Relaxed structures: SmB2C2

Films of SmB2C2 with (101) faces were cut to different thicknesses. Each has the bulk's composition, and bare surfaces. The in-plane lattice was held at the bulk's, and all atoms relaxed.

SmB2C2 (P4/mbm), spin-polarized, relaxed in PBEsol (our DFT code):
{"group": "P4/mbm", "cell": {"a": 5.354, "c": 3.706}, "sites": [["B", "4h", 0.1369, 0.6369, 0.5], ["C", "4h", 0.1616, 0.3384, 0.5], ["Sm", "2a", 0, 0, 0]]}

SmB2C2 (P4/mbm), spin-polarized, relaxed in r2SCAN (VASP):
{"group": "P4/mbm", "cell": {"a": 5.372, "c": 3.836}, "sites": [["B", "4h", 0.1379, 0.6379, 0.5], ["C", "4h", 0.1609, 0.3391, 0.5], ["Sm", "2a", 0, 0, 0]]}

The (101) surface of SmB2C2 (P4/mbm), 6.1 Å film, spin-polarized, relaxed in PBEsol (our DFT code):
20
Lattice="5.3544 0 0 0 6.5121 0 0 0 18.5563" pbc="T T F"
C 1.769 4.505 6.82
B 3.157 4.922 6.949
Sm 2.638 2.219 7.069
B 1.957 6.025 7.41
C 3.591 6.236 7.513
C 0.918 0.454 7.996
B 4.692 0.598 8.033
Sm 0.029 4.444 8.494
B 0.794 1.754 8.933
C 4.551 1.908 8.937
C 1.874 2.587 9.62
B 3.471 2.741 9.623
Sm 2.707 0.05 10.063
B 2.015 3.896 10.524
C 3.595 4.04 10.561
C 0.914 4.77 11.044
B 4.634 4.981 11.146
Sm 5.315 2.275 11.487
B 0.48 6.084 11.608
C 4.446 6.501 11.737

The (101) surface of SmB2C2 (P4/mbm), 7.6 Å film, spin-polarized, relaxed in PBEsol (our DFT code):
25
Lattice="5.3544 0 0 0 6.5121 0 0 0 20.0801" pbc="T T F"
C 1.727 4.501 6.8
B 3.113 4.924 6.927
Sm 2.6 2.214 7.045
B 1.918 6.016 7.412
C 3.558 6.229 7.498
C 0.882 0.446 8.003
B 4.651 0.584 8.041
Sm 0.008 4.444 8.522
B 0.748 1.756 8.926
C 4.503 1.89 8.958
C 1.821 2.636 9.546
B 3.417 2.757 9.608
Sm 2.677 0.092 10.04
B 1.937 3.939 10.472
C 3.533 4.059 10.534
C 0.851 4.805 11.122
B 4.606 4.939 11.154
Sm 5.346 2.252 11.558
B 0.703 6.111 12.039
C 4.472 6.25 12.077
C 1.796 0.467 12.582
B 3.437 0.679 12.668
Sm 2.755 4.481 13.035
B 2.242 1.771 13.153
C 3.627 2.195 13.28
